Crystal record: Cd3Be3S5Se (P3m1)

Cd3Be3S5Se was modelled from Cd3Zn3S5Se (P3m1; itself made from ZnS by substitution) by replacing Zn by Be.

Method
Structure relaxed by PBEsol in the program VASP. Also run on that structure: r2SCAN (VASP).

Computing times, on virtual CPUs of a shared AMD EPYC server
Method | k-points | One run
PBEsol (VASP) | 8×8×2 | 2.1 min on 1 CPU
r2SCAN (VASP) | 8×8×2 | 23 min on 2 CPUs
One run is the wall time to compute the 12-atom cell from scratch, at fixed geometry with those k-points, plus any analysis of its bands, orbitals and charges, which differs between methods.

The formation energy's elemental references include the S8 molecule.

Structure
data_Cd3Be3S5Se
_symmetry_space_group_name_H-M 'P3m1'
_symmetry_Int_Tables_number 156
_cell_length_a 3.775
_cell_length_b 3.775
_cell_length_c 19.118
_cell_angle_alpha 90
_cell_angle_beta 90
_cell_angle_gamma 120
loop_
_atom_site_label
_atom_site_fract_x
_atom_site_fract_y
_atom_site_fract_z
S1 0.3333 0.6667 0.9247
S2 0.6667 0.3333 0.4545
S3 0.6667 0.3333 0.7852
S4 0 0 0.645
S5 0 0 0.1137
Be1 0.3333 0.6667 0.8174
Be2 0.6667 0.3333 0.347
Be3 0.6667 0.3333 0.6769
Se1 0.3333 0.6667 0.3105
Cd1 0.3333 0.6667 0.175
Cd2 0 0 0.5151
Cd3 0 0 0.985

Stability
At 0 K, PBEsol finds no imaginary vibration at the zone centre.

Properties
Band gap (eV): PBEsol gives 1.61, r2SCAN gives 2.19
Formation energy (eV/atom): PBEsol gives −0.700
Volume per atom (Å³): PBEsol gives 19.66
Mean static permittivity: PBEsol gives 9.3
Bulk modulus (GPa): PBEsol gives 69
Harmonic-mean electron mass (m_e): PBEsol gives 0.225, r2SCAN gives 0.277
Harmonic-mean hole mass (m_e): PBEsol gives 0.55, r2SCAN gives 0.64

In PBEsol the gap is direct; the valence edge is mainly S p; the conduction edge is mainly S s and Cd s.